Relaxed structures: InAl3AsBi3

Films of InAl3AsBi3 with (010) faces were cut to different thicknesses. Each has the bulk's composition, and bare surfaces. Indices refer to the conventional cell of the ordered crystal (Cm). The in-plane lattice was held at the bulk's, and all atoms relaxed.

InAl3AsBi3 (Cm), relaxed in PBEsol (VASP):
{"group": "Cm", "cell": {"a": 14.662, "b": 4.429, "c": 7.689, "beta": 100.04}, "sites": [["Al", "2a", 0.016, 0, 0.0014], ["Al", "2a", 0.2413, 0.5, 0.2236], ["Al", "2a", 0.2463, 0, 0.7738], ["As", "2a", 0.1877, 0, 0.0641], ["Bi", "2a", 0.1955, 0.5, 0.564], ["Bi", "2a", 0.4302, 0.5, 0.2859], ["Bi", "2a", 0.4372, 0, 0.8347], ["In", "2a", 0.4957, 0, 0.5024]]}

The (010) surface of InAl3AsBi3 (Cm), 4.4 Å film, relaxed in PBEsol (VASP):
16
Lattice="7.6895 0.0002 0 -2.5567 14.4373 0 0 0 15.2144" pbc="T T F"
Bi 1.338 1.193 6.029
Bi 1.507 11.747 6.018
Bi 4.19 8.207 6.065
As 6.631 4.698 6.689
Al 3.77 10.686 7.187
In 1.07 14.337 7.244
Al 0.939 3.508 7.477
Al 6.212 6.984 7.474
Al -0.34 10.727 7.738
Al 4.934 14.203 7.741
Al 5.049 3.467 8.027
In 2.349 7.118 7.971
As 5.353 11.916 8.525
Bi 5.469 0.989 9.15
Bi 2.786 4.528 9.196
Bi 0.06 8.412 9.186

The (010) surface of InAl3AsBi3 (Cm), 6.6 Å film, relaxed in PBEsol (VASP):
24
Lattice="7.6895 0.0002 0 -2.5567 14.4373 0 0 0 17.4287" pbc="T T F"
Bi 4.06 8.187 6.038
Bi 0.873 0.887 6.187
Bi 1.317 11.519 6.227
As 6.398 4.576 6.465
In 0.947 14.324 6.871
Al 6.291 6.951 7.049
Al 0.811 3.485 7.112
Al 3.819 10.707 7.107
Bi 5.353 1.139 8.714
Al 5.587 3.954 8.714
Bi 2.797 4.558 8.714
In 3.115 7.503 8.714
Bi 0.269 8.309 8.714
Al 0.135 11.123 8.714
As 5.352 11.834 8.714
Al -2.349 14.385 8.714
Al 0.811 3.485 10.317
Al 3.819 10.707 10.322
Al 6.291 6.951 10.379
In 0.947 14.324 10.558
As 6.398 4.576 10.963
Bi 0.873 0.887 11.242
Bi 1.317 11.519 11.202
Bi 4.06 8.187 11.391

The (010) surface of InAl3AsBi3 (Cm), 8.9 Å film, relaxed in PBEsol (VASP):
32
Lattice="7.6895 0.0002 0 -2.5567 14.4373 0 0 0 19.6431" pbc="T T F"
Bi 4.088 8.245 5.885
Bi 0.992 0.89 6.034
Bi 1.304 11.51 6.312
As 6.395 4.561 6.558
In 0.94 14.301 7.048
Al 0.802 3.413 7.145
Al 6.164 6.938 7.122
Al 3.756 10.616 7.239
In 2.753 7.407 8.338
Al -2.407 14.325 8.462
Al 5.46 3.838 8.709
Bi 2.732 4.523 8.72
Al -0.033 11.01 8.677
As 5.267 11.827 8.788
Bi 5.386 1.076 8.86
Bi 0.029 8.238 8.918
Bi 1.308 1.019 10.725
Bi 4.107 8.294 10.783
As 6.546 4.609 10.855
Al 4.182 11.057 10.934
Bi 1.453 11.742 10.923
Al 1.246 3.792 10.966
Al -1.129 7.107 11.181
In 4.032 0.188 11.305
Al 5.035 3.398 12.405
Al -0.476 10.632 12.498
Al 4.886 14.157 12.521
In 2.218 7.082 12.595
As 5.116 11.78 13.085
Bi 2.583 4.291 13.331
Bi -0.287 8.109 13.609
Bi 5.366 1.026 13.758

The (010) surface of InAl3AsBi3 (Cm), 11.1 Å film, relaxed in PBEsol (VASP):
40
Lattice="7.6895 0.0002 0 -2.5567 14.4373 0 0 0 21.8574" pbc="T T F"
Bi 4.015 8.223 5.966
Bi 0.892 0.85 6.128
Bi 1.326 11.477 6.285
As 6.323 4.503 6.619
In 0.907 14.274 6.894
Al 6.142 6.897 7.05
Al 0.745 3.389 7.18
Al 3.77 10.632 7.267
In 2.794 7.406 8.491
Al -2.451 14.326 8.598
Bi 5.334 1.07 8.65
Bi 2.696 4.507 8.72
Bi 0.049 8.245 8.723
Al 0 10.997 8.662
Al 5.406 3.812 8.793
As 5.301 11.822 8.826
In 3.863 0.104 10.929
Bi 1.122 0.974 10.929
Al 1.168 3.765 10.929
As 6.48 4.601 10.929
Al -1.086 7.092 10.929
Bi 4.13 8.275 10.929
Al 4.182 11.032 10.929
Bi 1.426 11.656 10.929
As 5.301 11.822 13.032
Al 5.406 3.812 13.064
Bi 2.696 4.507 13.137
Bi 0.049 8.245 13.134
Bi 5.334 1.07 13.207
Al 0 10.997 13.196
Al -2.451 14.326 13.26
In 2.794 7.406 13.366
Al 3.77 10.632 14.59
Al 0.745 3.389 14.678
Al 6.142 6.897 14.807
In 0.907 14.274 14.963
As 6.323 4.503 15.238
Bi 1.326 11.477 15.572
Bi 0.892 0.85 15.73
Bi 4.015 8.223 15.892
